Computed properties of ReSeTe (P-1)

The starting structure is a calculated one from the Open Quantum Materials Database.

VASP relaxed the cell in rev-vdW-DF2, with PBE PAW potentials (Se, Te, Re), a 450 eV cutoff, Gaussian smearing of 0.1 eV. That geometry also served for the hybrid HSE06+D3(BJ) (VASP), r2SCAN+D3(BJ) (GPAW) and mTASK (VASP).

Computing times, on virtual CPUs of a shared Intel Xeon server
Method | k-points | One run
rev-vdW-DF2 (VASP) | 6×5×5 | not given
r2SCAN+D3(BJ) (GPAW) | 6×5×5 | 14 min on 8 CPUs
mTASK (VASP) | 6×5×5 | not given
HSE06+D3(BJ) (VASP) | 3×3×3 | not given
sX-LDA (VASP) | 3×3×3 | not given
One run is the wall time to compute the 12-atom cell from scratch, at fixed geometry with those k-points, plus any analysis of its bands, orbitals and charges, which differs between methods.

Spin-orbit coupling is left out of the properties listed below, though the crystal holds Re and Te. mTASK is a more strongly nonlocal form of the meta-GGA TASK, made for the gaps of low-dimensional materials.

The crystal is triclinic (P-1). Its primitive cell in extended XYZ format, in Å:
12
Lattice="6.8477 -0.001 -0.007 3.3611 6.1811 -0.1462 1.669 1.4502 6.6643" pbc="T T T"
Se 2.467 2.784 1.834
Se 9.411 4.846 4.678
Se 5.86 5.148 4.917
Se 6.017 2.482 1.594
Te 4.292 5.634 1.252
Te 7.585 1.996 5.259
Te 4.309 1.789 5.106
Te 7.569 5.841 1.405
Re 1.075 1.864 -0.018
Re 10.803 5.766 6.529
Re 4.018 2.027 0.028
Re 7.86 5.603 6.483

Property | Method and value
Band gap (eV) | rev-vdW-DF2 gives 0.61, HSE06+D3(BJ) gives 1.14, r2SCAN+D3(BJ) gives 0.78, mTASK gives 1.02
Formation energy (eV/atom) | rev-vdW-DF2 gives −0.223
Volume per atom (Å³) | rev-vdW-DF2 gives 23.63
Harmonic-mean electron mass (m_e) | mTASK gives 2.118
Harmonic-mean hole mass (m_e) | rev-vdW-DF2 gives 0.56, mTASK gives 0.65

In rev-vdW-DF2 the gap is indirect; the valence edge is mainly Te p; the conduction edge is mainly Re d.